Relaxed structures: MgSiO3

Hydrostatic pressure was applied to MgSiO3. The atoms and the lattice relaxed at each pressure.

MgSiO3 (Cmcm), relaxed in PBEsol (GPAW):
{"group": "Cmcm", "cell": {"a": 2.701, "b": 9.131, "c": 6.688}, "sites": [["Mg", "4c", 0, 0.2599, 0.75], ["O", "4c", 0, 0.0732, 0.25], ["O", "8f", 0, 0.3729, 0.0557], ["Si", "4a", 0, 0, 0]]}

MgSiO3 (Cmcm), relaxed in LAK (VASP):
{"group": "Cmcm", "cell": {"a": 2.689, "b": 9.108, "c": 6.67}, "sites": [["Mg", "4c", 0, 0.2602, 0.75], ["O", "4c", 0, 0.0735, 0.25], ["O", "8f", 0, 0.374, 0.0559], ["Si", "4a", 0, 0, 0]]}

MgSiO3 (Cmcm), at 1.5 GPa, relaxed in HSE06 (VASP):
{"group": "Cmcm", "cell": {"a": 2.674, "b": 9.056, "c": 6.628}, "sites": [["Mg", "4c", 0, 0.2598, 0.75], ["O", "4c", 0, 0.0727, 0.25], ["O", "8f", 0, 0.3738, 0.0559], ["Si", "4a", 0, 0, 0]]}

MgSiO3 (Cmcm), at 1.5 GPa, relaxed in PBEsol (GPAW):
{"group": "Cmcm", "cell": {"a": 2.695, "b": 9.105, "c": 6.674}, "sites": [["Mg", "4c", 0, 0.2595, 0.75], ["O", "4c", 0, 0.0732, 0.25], ["O", "8f", 0, 0.3727, 0.0559], ["Si", "4a", 0, 0, 0]]}

MgSiO3 (Cmcm), at 1.5 GPa, relaxed in r2SCAN (VASP):
{"group": "Cmcm", "cell": {"a": 2.679, "b": 9.056, "c": 6.637}, "sites": [["Mg", "4c", 0, 0.2594, 0.75], ["O", "4c", 0, 0.0731, 0.25], ["O", "8f", 0, 0.3733, 0.0561], ["Si", "4a", 0, 0, 0]]}

MgSiO3 (Cmcm), at 3 GPa, relaxed in HSE06 (VASP):
{"group": "Cmcm", "cell": {"a": 2.669, "b": 9.033, "c": 6.615}, "sites": [["Mg", "4c", 0, 0.2595, 0.25], ["O", "4c", 0, 0.0727, 0.75], ["O", "8f", 0, 0.3736, 0.556], ["Si", "4a", 0, 0, 0]]}

MgSiO3 (Cmcm), at 3 GPa, relaxed in PBEsol (GPAW):
{"group": "Cmcm", "cell": {"a": 2.69, "b": 9.08, "c": 6.66}, "sites": [["Mg", "4c", 0, 0.2592, 0.75], ["O", "4c", 0, 0.0732, 0.25], ["O", "8f", 0, 0.3724, 0.056], ["Si", "4a", 0, 0, 0]]}

MgSiO3 (Cmcm), at 3 GPa, relaxed in r2SCAN (VASP):
{"group": "Cmcm", "cell": {"a": 2.674, "b": 9.032, "c": 6.624}, "sites": [["Mg", "4c", 0, 0.2592, 0.75], ["O", "4c", 0, 0.0731, 0.25], ["O", "8f", 0, 0.3731, 0.0562], ["Si", "4a", 0, 0, 0]]}

MgSiO3 (Cmcm), at 4.5 GPa, relaxed in HSE06 (VASP):
{"group": "Cmcm", "cell": {"a": 2.665, "b": 9.01, "c": 6.603}, "sites": [["Mg", "4c", 0, 0.2592, 0.75], ["O", "4c", 0, 0.0727, 0.25], ["O", "8f", 0, 0.3733, 0.0561], ["Si", "4a", 0, 0, 0]]}

MgSiO3 (Cmcm), at 4.5 GPa, relaxed in PBEsol (GPAW):
{"group": "Cmcm", "cell": {"a": 2.685, "b": 9.055, "c": 6.647}, "sites": [["Mg", "4c", 0, 0.2589, 0.75], ["O", "4c", 0, 0.0733, 0.25], ["O", "8f", 0, 0.3722, 0.0561], ["Si", "4a", 0, 0, 0]]}

MgSiO3 (Cmcm), at 4.5 GPa, relaxed in r2SCAN (VASP):
{"group": "Cmcm", "cell": {"a": 2.67, "b": 9.01, "c": 6.611}, "sites": [["Mg", "4c", 0, 0.2589, 0.25], ["O", "4c", 0, 0.0732, 0.75], ["O", "8f", 0, 0.3729, 0.5563], ["Si", "4a", 0, 0, 0]]}

MgSiO3 (Cmcm), at 4.5 GPa, relaxed in LAK (VASP):
{"group": "Cmcm", "cell": {"a": 2.674, "b": 9.037, "c": 6.63}, "sites": [["Mg", "4c", 0, 0.2592, 0.25], ["O", "4c", 0, 0.0735, 0.75], ["O", "8f", 0, 0.3732, 0.5562], ["Si", "4a", 0, 0, 0]]}
